RbTlZn2Sb2 (P-3m1)

The starting structure is a calculated one from the Alexandria database (agm004745139).

VASP relaxed the cell in r2SCAN, with PBE PAW potentials (Zn, Rb_sv, Sb, Tl_d), a 450 eV cutoff, Gaussian smearing of 0.02 eV. That geometry also served for the hybrid HSE06 (VASP). A copy was also relaxed with PBEsol (VASP) and the machine-learned potential MACE-MPA-0.

Computing times, on virtual CPUs of a shared AMD EPYC server
Method | k-points | One run
r2SCAN (VASP) | 7×7×3 | not given
r2SCAN (GPAW) | 7×7×3 | 9.7 min on 8 CPUs
PBEsol (VASP) | 7×7×3 | not given
MS-B86bl (VASP) | 7×7×3 | not given
HSE06 (VASP) | 4×4×2 | not given
MACE-MPA-0 | n/a | under 1 s on 1 CPU
One run is the wall time to compute the 6-atom cell from scratch, at fixed geometry with those k-points, plus any analysis of its bands, orbitals and charges, which differs between methods.

Spin-orbit coupling is left out of the properties listed below, though the crystal holds Sb and Tl.

The crystal is trigonal (P-3m1). Its primitive cell in fractional coordinates:
a, b, c = 4.529, 4.529, 10.672 Å; α, β, γ = 90°, 90°, 120°
Zn 0.3333 0.6667 0.2717
Zn 0.6667 0.3333 0.7283
Rb 0 0 0
Sb 0.3333 0.6667 0.7368
Sb 0.6667 0.3333 0.2632
Tl 0 0 0.5

At 0 K, PBEsol finds no imaginary vibration at the zone centre.

Property | Method and value
Band gap (eV) | r2SCAN gives 0.83, HSE06 gives 0.98, PBEsol gives 0.26
Formation energy (eV/atom) | r2SCAN gives −0.287, PBEsol gives −0.165, MACE-MPA-0 gives −0.214
Volume per atom (Å³) | r2SCAN gives 31.59, PBEsol gives 30.24, MACE-MPA-0 gives 32.70
Bulk modulus (GPa) | PBEsol gives 31, MACE-MPA-0 gives 28
Harmonic-mean electron mass (m_e) | r2SCAN gives 0.249
Harmonic-mean hole mass (m_e) | r2SCAN gives 0.20
Shear modulus (GPa) | PBEsol gives 17, MACE-MPA-0 gives 15
Debye temperature from elasticity (K) | PBEsol gives 179, MACE-MPA-0 gives 171

In r2SCAN the gap is indirect. MS-B86bl in the program VASP disagrees on the harmonic-mean electron mass, giving 0.045 m_e.